Orthorhombic KTlCu2Cl4 from first principles

The starting structure is a calculated one from the Alexandria database (agm004788277).

Method
VASP relaxed the cell in r2SCAN, with PBE PAW potentials (Cl, K_sv, Cu, Tl_d), a 500 eV cutoff, Gaussian smearing of 0.02 eV. That geometry also served for the hybrid HSE06 (VASP). A copy was also relaxed with PBEsol (VASP) and the machine-learned potential PET-OMat-S.

Computing times, on virtual CPUs of a shared Intel Xeon server
Method | k-points | One run
r2SCAN (VASP) | 5×5×5 | not given
r2SCAN (GPAW) | 5×5×5 | 7.8 min on 4 CPUs
PBEsol (VASP) | 5×5×5 | not given
SCAN+rVV10 (VASP) | 5×5×5 | not given
HSE06 (VASP) | 3×3×3 | not given
PET-OMat-S | n/a | under 1 s on 1 CPU
One run is the wall time to compute the 8-atom cell from scratch, at fixed geometry with those k-points, plus any analysis of its bands, orbitals and charges, which differs between methods.

Spin-orbit coupling is left out of the properties listed below, though the crystal holds Tl.

Structure
The crystal is orthorhombic (I222). Its primitive cell in POSCAR format:
KTlCu2Cl4
1.0
-3.7266 3.7242 3.817
3.7266 -3.7242 3.817
3.7266 3.7242 -3.817
Cl K Cu Tl
4 1 2 1
Direct
0.0237 0.9225 0.5069
0.4156 0.5169 0.4931
0.9763 0.4831 0.8987
0.5844 0.0775 0.1013
0 0 0
0.8208 0.3208 0.5
0.1792 0.6792 0.5
0.5 0.5 0

Stability
At 0 K, PBEsol finds no imaginary vibration at the zone centre, though PET-OMat-S finds a vibration that is very soft or unstable.

Properties
Band gap (eV): r2SCAN gives 2.82, HSE06 gives 4.03, PBEsol gives 2.54
Formation energy (eV/atom): r2SCAN gives −1.137, PBEsol gives −0.954, PET-OMat-S gives −1.114
Volume per atom (Å³): r2SCAN gives 26.49, PBEsol gives 25.71, PET-OMat-S gives 28.71
Mean static permittivity: PBEsol gives 10.1
Bulk modulus (GPa): PBEsol gives 15, PET-OMat-S gives 11
Harmonic-mean electron mass (m_e): r2SCAN gives 4.503, PBEsol gives 5.410

In r2SCAN the gap is indirect; the valence edge is mainly Cu d; the conduction edge is mainly Cu d and Cl p. In GPAW, r2SCAN gives a harmonic-mean electron mass of 4.944 m_e.